Relaxed structures: MgCdTe2

In MgCdTe2, every Te atom was replaced by S or Se. Each began in the structure of MgCdTe2, and the atoms and the lattice relaxed within its symmetry.

MgCdTe2 (R3m), relaxed in PBE (VASP):
{"group": "R3m", "cell": {"a": 4.646, "c": 45.397}, "sites": [["Cd", "3a", 0, 0, 0.2509], ["Cd", "3a", 0, 0, 0.4995], ["Mg", "3a", 0, 0, 0.0004], ["Mg", "3a", 0, 0, 0.749], ["Te", "3a", 0, 0, 0.0625], ["Te", "3a", 0, 0, 0.3141], ["Te", "3a", 0, 0, 0.5625], ["Te", "3a", 0, 0, 0.8111]]}

MgCdTe2 (R3m), relaxed in vdW-DF-cx (SIESTA):
{"group": "R3m", "cell": {"a": 4.61, "c": 45.111}, "sites": [["Cd", "3a", 0, 0, 0.5001], ["Cd", "3a", 0, 0, 0.7497], ["Mg", "3a", 0, 0, 0], ["Mg", "3a", 0, 0, 0.2503], ["Te", "3a", 0, 0, 0.188], ["Te", "3a", 0, 0, 0.4375], ["Te", "3a", 0, 0, 0.6869], ["Te", "3a", 0, 0, 0.9375]]}

MgCdS2 (R3m), relaxed in PBE (VASP):
{"group": "R3m", "cell": {"a": 4.112, "c": 40.251}, "sites": [["Cd", "3a", 0, 0, 0.2521], ["Cd", "3a", 0, 0, 0.4988], ["Mg", "3a", 0, 0, 0.0012], ["Mg", "3a", 0, 0, 0.7481], ["S", "3a", 0, 0, 0.0624], ["S", "3a", 0, 0, 0.3159], ["S", "3a", 0, 0, 0.5624], ["S", "3a", 0, 0, 0.8092]]}

MgCdSe2 (R3m), relaxed in PBE (VASP):
{"group": "R3m", "cell": {"a": 4.315, "c": 42.197}, "sites": [["Cd", "3a", 0, 0, 0.501], ["Cd", "3a", 0, 0, 0.7482], ["Mg", "3a", 0, 0, 0.2517], ["Mg", "3a", 0, 0, 0.9991], ["Se", "3a", 0, 0, 0.1903], ["Se", "3a", 0, 0, 0.4375], ["Se", "3a", 0, 0, 0.6846], ["Se", "3a", 0, 0, 0.9375]]}

MgCdSe2 (R3m), relaxed in vdW-DF-cx (SIESTA):
{"group": "R3m", "cell": {"a": 4.295, "c": 41.979}, "sites": [["Cd", "3a", 0, 0, 0.2512], ["Cd", "3a", 0, 0, 0.4994], ["Mg", "3a", 0, 0, 0.0004], ["Mg", "3a", 0, 0, 0.7488], ["Se", "3a", 0, 0, 0.0624], ["Se", "3a", 0, 0, 0.3146], ["Se", "3a", 0, 0, 0.5626], ["Se", "3a", 0, 0, 0.8106]]}
